Computed properties of SnSi2CGe2 (Imm2)

The starting structure is that of SiGe (F-43m), with 1/3 of the Ge replaced by C and 1/3 of the Si replaced by Sn in one ordered arrangement.

Method
GPAW relaxed the cell in PBEsol, with GPAW's PBE PAW data sets, plane waves to 550 eV, Gaussian smearing of 0.1 eV. A copy was also relaxed with the machine-learned potential MACE-MPA-0.

Computing times, on virtual CPUs of a shared server
Method | k-points | One run
PBEsol (GPAW) | 11×11×11 | 7.1 min on 4 CPUs
MACE-MPA-0 | n/a | under 1 s on 1 CPU
One run is the wall time to compute the 6-atom cell from scratch, at fixed geometry with those k-points, plus any analysis of its bands, orbitals and charges, which differs between methods.

The density of states is a broadened average over interpolated bands, and can be 20% or more from the value at the Fermi level itself. The formation energy's elemental references include diamond-cubic C.

Structure
The crystal is orthorhombic (Imm2). Its primitive cell in POSCAR format:
SnSi2CGe2
1.0
0 -3.6258 0
-3.8435 0 0
1.9218 -1.8129 -8.2332
C Si Ge Sn
1 2 2 1
Direct
0.237 0.263 0.5261
0.005 0.995 0.9901
0.6809 0.3191 0.6381
0.922 0.578 0.1559
0.5958 0.9042 0.8085
0.3093 0.6907 0.3813

Properties
Property | Method and value
Formation energy (eV/atom) | PBEsol gives 0.367, MACE-MPA-0 gives 0.281
Volume per atom (Å³) | PBEsol gives 19.12, MACE-MPA-0 gives 19.42
Bulk modulus (GPa) | MACE-MPA-0 gives 79
Density of states at E_F (states/eV per atom) | PBEsol gives 0.24

It has no band gap in PBEsol.

Stability
At 0 K, MACE-MPA-0 finds no imaginary vibration in a supercell of 48 atoms. In PBEsol it is unstable against its elements.